Relaxed structures: ScInN2

The Sc and In atoms of ScInN2 were arranged in different patterns on the sites that they share. All patterns used one cell of 16 atoms with 8 of these sites, and the atoms and the lattice relaxed.

ScInN2 (Imma), relaxed in PBE:
{"group": "Imma", "cell": {"a": 6.557, "b": 9.202, "c": 6.513}, "sites": [["In", "4b", 0, 0, 0.5], ["In", "4c", 0.25, 0.25, 0.25], ["N", "4e", 0, 0.25, 0.5026], ["N", "4e", 0, 0.25, 0.9848], ["N", "8g", 0.25, 0.0046, 0.75], ["Sc", "4a", 0, 0, 0], ["Sc", "4d", 0.25, 0.25, 0.75]]}

ScInN2 (Fd-3m), relaxed in PBE:
{"group": "Fd-3m", "origin": 2, "cell": {"a": 9.223}, "sites": [["In", "16c", 0, 0, 0], ["N", "32e", 0.0045, 0.0045, 0.7455], ["Sc", "16d", 0, 0, 0.5]]}
